LaCu2As2 (P-3m1)

This crystal was modelled from UCu2As2 (P-3m1) by replacing U by La.

Our DFT code relaxed the cell in PBEsol, with our DFT code's soft PAW datasets, plane waves to 420 eV, Gaussian smearing of 0.1 eV. That geometry also served for the hybrid HSE06 (our DFT code). A copy was also relaxed with the machine-learned potential MACE-MPA-0 and r2SCAN (VASP).

Computing times, on virtual CPUs of a shared AMD EPYC server
Method | k-points | One run
PBEsol (our DFT code) | 10×10×6 | 32 s on 1 CPU
r2SCAN (VASP) | 10×10×6 | not given
HSE06 (our DFT code) | 8×8×5 | 66 s on 16 CPUs
MACE-MPA-0 | n/a | under 1 s on 1 CPU
One run is the wall time to compute the 5-atom cell from scratch, at fixed geometry with those k-points, plus any analysis of its bands, orbitals and charges, which differs between methods.

HSE06 tends to make a metal's bands too wide and its moments too large, so a GGA is often nearer to measurement. The density of states is a broadened average over interpolated bands, and can be 20% or more from the value at the Fermi level itself.

{"space_group": "P-3m1 (No. 164)", "abc_angstrom": [4.096, 4.096, 6.741], "angles": [90, 90, 120], "sites": [["Cu", "2d", 0.6667, 0.3333, 0.359], ["As", "2d", 0.3333, 0.6667, 0.2786], ["La", "1a", 0, 0, 0]]}

At 0 K, MACE-MPA-0 finds almost no stiffness against one strain.

Property | Method and value
Formation energy (eV/atom) | PBEsol gives −0.613, MACE-MPA-0 gives −0.628, r2SCAN gives −0.739
Volume per atom (Å³) | PBEsol gives 19.58, MACE-MPA-0 gives 20.42, r2SCAN gives 20.24
Density of states at E_F (states/eV per atom) | PBEsol gives 0.56, HSE06 gives 0.45, r2SCAN gives 0.57

It has no band gap in PBEsol, and the states at the Fermi level are mainly As p and Cu d. It has none in HSE06 either.